Relaxed structures: Hf2Zr3MoN6

In Hf2Zr3MoN6, every Mo atom was replaced by Ti, V or Nb. Each began in the structure of Hf2Zr3MoN6, and the atoms and the lattice relaxed within its symmetry.

Hf2Zr3MoN6 (P-62m), relaxed in PBEsol (our DFT code):
{"group": "P-62m", "cell": {"a": 5.347, "c": 5.468}, "sites": [["Hf", "2c", "1/3", "2/3", 0], ["Mo", "1a", 0, 0, 0], ["N", "6i", 0, 0.331, 0.2445], ["Zr", "3g", 0, 0.6723, 0.5]]}

Hf2Zr3MoN6 (P-62m), relaxed in LDA (VASP):
{"group": "P-62m", "cell": {"a": 5.31, "c": 5.437}, "sites": [["Hf", "2c", "1/3", "2/3", 0], ["Mo", "1a", 0, 0, 0], ["N", "6i", 0, 0.3312, 0.2437], ["Zr", "3g", 0, 0.6718, 0.5]]}

Hf2Zr3MoN6 (P-62m), relaxed in SCAN (VASP):
{"group": "P-62m", "cell": {"a": 5.365, "c": 5.504}, "sites": [["Hf", "2c", "1/3", "2/3", 0], ["Mo", "1a", 0, 0, 0], ["N", "6i", 0, 0.335, 0.244], ["Zr", "3g", 0, 0.6749, 0.5]]}

Hf2Zr3MoN6 (P-62m), relaxed in TM (VASP):
{"group": "P-62m", "cell": {"a": 5.373, "c": 5.499}, "sites": [["Hf", "2c", "1/3", "2/3", 0], ["Mo", "1a", 0, 0, 0], ["N", "6i", 0, 0.3337, 0.2444], ["Zr", "3g", 0, 0.6733, 0.5]]}

Hf2Zr3MoN6 (P-62m), relaxed in HSE06 (our DFT code):
{"group": "P-62m", "cell": {"a": 5.364, "c": 5.491}, "sites": [["Hf", "2c", "1/3", "2/3", 0], ["Mo", "1a", 0, 0, 0], ["N", "6i", 0, 0.3338, 0.2465], ["Zr", "3g", 0, 0.6769, 0.5]]}

Hf2Zr3MoN6 (P-62m), relaxed in HSEsol (our DFT code):
{"group": "P-62m", "cell": {"a": 5.331, "c": 5.456}, "sites": [["Hf", "2c", "1/3", "2/3", 0], ["Mo", "1a", 0, 0, 0], ["N", "6i", 0, 0.3329, 0.246], ["Zr", "3g", 0, 0.6755, 0.5]]}

Hf2Zr3TiN6 (P-62m), relaxed in PBEsol (our DFT code):
{"group": "P-62m", "cell": {"a": 5.392, "c": 5.376}, "sites": [["Hf", "2c", "1/3", "2/3", 0], ["N", "6i", 0, 0.3296, 0.2442], ["Ti", "1a", 0, 0, 0], ["Zr", "3g", 0, 0.6685, 0.5]]}

Hf2Zr3TiN6 (P-62m), relaxed in LDA (VASP):
{"group": "P-62m", "cell": {"a": 5.355, "c": 5.343}, "sites": [["Hf", "2c", "1/3", "2/3", 0], ["N", "6i", 0, 0.3302, 0.2435], ["Ti", "1a", 0, 0, 0], ["Zr", "3g", 0, 0.6686, 0.5]]}

Hf2Zr3TiN6 (P-62m), relaxed in SCAN (VASP):
{"group": "P-62m", "cell": {"a": 5.411, "c": 5.407}, "sites": [["Hf", "2c", "1/3", "2/3", 0], ["N", "6i", 0, 0.3318, 0.243], ["Ti", "1a", 0, 0, 0], ["Zr", "3g", 0, 0.6691, 0.5]]}

Hf2Zr3TiN6 (P-62m), relaxed in TM (VASP):
{"group": "P-62m", "cell": {"a": 5.417, "c": 5.406}, "sites": [["Hf", "2c", "1/3", "2/3", 0], ["N", "6i", 0, 0.3309, 0.2436], ["Ti", "1a", 0, 0, 0], ["Zr", "3g", 0, 0.6686, 0.5]]}

Hf2Zr3TiN6 (P-62m), relaxed in HSE06 (our DFT code):
{"group": "P-62m", "cell": {"a": 5.412, "c": 5.384}, "sites": [["Hf", "2c", "1/3", "2/3", 0], ["N", "6i", 0, 0.3294, 0.2446], ["Ti", "1a", 0, 0, 0], ["Zr", "3g", 0, 0.6688, 0.5]]}

Hf2Zr3TiN6 (P-62m), relaxed in HSEsol (our DFT code):
{"group": "P-62m", "cell": {"a": 5.379, "c": 5.35}, "sites": [["Hf", "2c", "1/3", "2/3", 0], ["N", "6i", 0, 0.329, 0.2444], ["Ti", "1a", 0, 0, 0], ["Zr", "3g", 0, 0.6685, 0.5]]}

Hf2Zr3VN6 (P-62m), spin-polarized, relaxed in PBEsol (our DFT code):
{"group": "P-62m", "cell": {"a": 5.352, "c": 5.386}, "sites": [["Hf", "2c", "1/3", "2/3", 0], ["N", "6i", 0, 0.3277, 0.2428], ["V", "1a", 0, 0, 0], ["Zr", "3g", 0, 0.67, 0.5]]}

Hf2Zr3VN6 (P-62m), spin-polarized, relaxed in LDA (VASP):
{"group": "P-62m", "cell": {"a": 5.313, "c": 5.355}, "sites": [["Hf", "2c", "1/3", "2/3", 0], ["N", "6i", 0, 0.3279, 0.242], ["V", "1a", 0, 0, 0], ["Zr", "3g", 0, 0.6694, 0.5]]}

Hf2Zr3VN6 (P-62m), spin-polarized, relaxed in SCAN (VASP):
{"group": "P-62m", "cell": {"a": 5.375, "c": 5.448}, "sites": [["Hf", "2c", "1/3", "2/3", 0], ["N", "6i", 0, 0.3326, 0.2419], ["V", "1a", 0, 0, 0], ["Zr", "3g", 0, 0.674, 0.5]]}

Hf2Zr3VN6 (P-62m), spin-polarized, relaxed in TM (VASP):
{"group": "P-62m", "cell": {"a": 5.38, "c": 5.432}, "sites": [["Hf", "2c", "1/3", "2/3", 0], ["N", "6i", 0, 0.3302, 0.2427], ["V", "1a", 0, 0, 0], ["Zr", "3g", 0, 0.6717, 0.5]]}

Hf2Zr3VN6 (P-62m), spin-polarized, relaxed in HSE06 (our DFT code):
{"group": "P-62m", "cell": {"a": 5.383, "c": 5.442}, "sites": [["Hf", "2c", "1/3", "2/3", 0], ["N", "6i", 0, 0.3325, 0.2438], ["V", "1a", 0, 0, 0], ["Zr", "3g", 0, 0.6744, 0.5]]}

Hf2Zr3VN6 (P-62m), spin-polarized, relaxed in HSEsol (our DFT code):
{"group": "P-62m", "cell": {"a": 5.347, "c": 5.398}, "sites": [["Hf", "2c", "1/3", "2/3", 0], ["N", "6i", 0, 0.331, 0.2436], ["V", "1a", 0, 0, 0], ["Zr", "3g", 0, 0.6738, 0.5]]}

Hf2Zr3NbN6 (P-62m), relaxed in PBEsol (our DFT code):
{"group": "P-62m", "cell": {"a": 5.401, "c": 5.421}, "sites": [["Hf", "2c", "1/3", "2/3", 0], ["N", "6i", 0, 0.3312, 0.2454], ["Nb", "1a", 0, 0, 0], ["Zr", "3g", 0, 0.6671, 0.5]]}

Hf2Zr3NbN6 (P-62m), relaxed in LDA (VASP):
{"group": "P-62m", "cell": {"a": 5.371, "c": 5.396}, "sites": [["Hf", "2c", "1/3", "2/3", 0], ["N", "6i", 0, 0.3337, 0.2455], ["Nb", "1a", 0, 0, 0], ["Zr", "3g", 0, 0.6679, 0.5]]}

Hf2Zr3NbN6 (P-62m), relaxed in SCAN (VASP):
{"group": "P-62m", "cell": {"a": 5.419, "c": 5.45}, "sites": [["Hf", "2c", "1/3", "2/3", 0], ["N", "6i", 0, 0.3337, 0.2444], ["Nb", "1a", 0, 0, 0], ["Zr", "3g", 0, 0.6682, 0.5]]}

Hf2Zr3NbN6 (P-62m), relaxed in TM (VASP):
{"group": "P-62m", "cell": {"a": 5.426, "c": 5.45}, "sites": [["Hf", "2c", "1/3", "2/3", 0], ["N", "6i", 0, 0.3328, 0.2448], ["Nb", "1a", 0, 0, 0], ["Zr", "3g", 0, 0.6679, 0.5]]}
